Crystal record: In5Ga3Te2Se6 (Cm)

The starting structure is that of InSe (R3m), with 1/4 of the Se replaced by Te and 3/8 of the In replaced by Ga in one ordered arrangement.

VASP relaxed the cell in HSE06+D3, with PBE PAW potentials (Ga_d, Se, In_d, Te_GW), a 450 eV cutoff, Gaussian smearing of 0.02 eV, 25% exact exchange screened at 0.2 1/Å, Pulay mixing, and energies, forces and stresses corrected to twice the k-points along each axis by r2SCAN's change. A copy was also relaxed with r2SCAN+D3(BJ) (our DFT code).

Computing times, on virtual CPUs of a shared AMD EPYC server
Method | k-points | One run
HSE06+D3 (VASP) | 3×3×1 | not given
r2SCAN+D3(BJ) (our DFT code) | 7×7×2 | 2.7 min on 2 CPUs
HSE12s+SOC (our DFT code) | 5×5×2 | 9.2 min on 16 CPUs
One run is the wall time to compute the 16-atom cell from scratch, at fixed geometry with those k-points, plus any analysis of its bands, orbitals and charges, which differs between methods. Semilocal runs correct the energies, forces and stresses of HSE06+D3 (VASP) and HSE12s+SOC (our DFT code) for a coarse k-mesh, and a single run's time leaves them out.

Spin-orbit coupling is left out of the properties listed below, though the crystal holds Te. HSE06+D3 (VASP): In tests on layered crystals, this functional mostly had a layer's own lattice within 1%, but put the layers 2 to 3% too far apart. The HSE06+D3 k-mesh is coarse, which can put its gap about 0.1 eV off.

Monoclinic, Cm (No. 8), with a = 17.343 Å, b = 4.009 Å, c = 13.842 Å, β = 96.6°
Ga 2a (0.0085, 0, 0.0014), 2a (0.6676, 0, 0.2829), 2a (0.5021, 0, 0.7624)
Se 2a (0.9445, 0, 0.1505), 2a (0.4296, 0, 0.3988), 2a (0.7332, 0, 0.4499), 2a (0.2281, 0, 0.7014), 2a (0.4441, 0, 0.9173), 2a (0.7344, 0, 0.9478)
In 2a (0.1608, 0, 0.0201), 2a (0.5149, 0, 0.2509), 2a (0.1594, 0, 0.5222), 2a (0.9986, 0, 0.4981), 2a (0.6544, 0, 0.7741)
Te 2a (0.2415, 0, 0.2095), 2a (0.9245, 0, 0.6705)

Property | HSE06+D3 | r2SCAN+D3(BJ)
Band gap (eV) | 1.31 | 0.91
Formation energy (eV/atom) | n/a | −0.597
Volume per atom (Å³) | 29.88 | 29.28

rVV10 in our DFT code disagrees on the band gap, giving 0.03 eV. Local-orbital LDA in the program SIESTA disagrees on the band gap, giving 0.42 eV.

At 0 K, rVV10 in our DFT code finds no imaginary vibration at the zone centre.